Crystal record: Sc6As2PSb2Bi (C2/m)

Sc6As2PSb2Bi was derived from Sc6As3Sb2Bi (C2/m) by replacing 33.3% of the As by P in an ordered pattern.

The geometry is from r2SCAN (VASP, 450 eV cutoff) under symmetry constraints. Single-point runs followed with the hybrid HSE06 (VASP). Values from PBEsol (VASP) and the machine-learned potential PET-MAD-S 1.6 follow a separate relaxation.

Computing times, on virtual CPUs of a shared AMD EPYC server
Method | k-points | One run
r2SCAN (VASP) | 8×4×8 | not given
r2SCAN (GPAW) | 8×4×8 | 4.2 h on 8 CPUs
PBEsol (VASP) | 8×4×8 | not given
SCAN (VASP) | 8×4×8 | not given
rMS-RPBEl (VASP) | 8×4×8 | not given
HSE06 (VASP) | 8×4×8 | not given
PET-MAD-S 1.6 | n/a | under 1 s on 1 CPU
One run is the wall time to compute the 12-atom cell from scratch, at fixed geometry with those k-points, plus any analysis of its bands, orbitals and charges, which differs between methods. HSE06 (VASP) takes its exact exchange from every second k-point along each axis.

The formation energy's elemental references include orthorhombic P. HSE06 tends to make a metal's bands too wide and its moments too large, so a GGA is often nearer to measurement. The density of states is a broadened average over interpolated bands, and can be 20% or more from the value at the Fermi level itself.

data_Sc6As2PSb2Bi
_symmetry_space_group_name_H-M 'C2/m'
_symmetry_Int_Tables_number 12
_cell_length_a 17.597
_cell_length_b 3.979
_cell_length_c 8.094
_cell_angle_alpha 90
_cell_angle_beta 104.61
_cell_angle_gamma 90
loop_
_atom_site_label
_atom_site_fract_x
_atom_site_fract_y
_atom_site_fract_z
Sc1 0.1598 0 0.5929
Sc2 0.173 0 0.0726
Sc3 0.496 0 0.2724
P1 0 0 0.5
As1 0.3342 0 0.1679
Sb1 0.3326 0 0.6663
Bi1 0 0 0

At 0 K, PET-MAD-S 1.6 finds no imaginary vibration in a supercell of 24 atoms.

Property | Method and value
Formation energy (eV/atom) | r2SCAN gives −1.310, PBEsol gives −1.156, PET-MAD-S 1.6 gives −1.318
Volume per atom (Å³) | r2SCAN gives 22.85, PBEsol gives 21.98, PET-MAD-S 1.6 gives 22.78
Bulk modulus (GPa) | PET-MAD-S 1.6 gives 78
Density of states within 0.4 eV of E_F (states/eV per atom) | r2SCAN gives 0.20, HSE06 gives 0.14, PBEsol gives 0.28

It has no band gap in r2SCAN, and the states at the Fermi level are mainly Sc d. It has none in HSE06 either.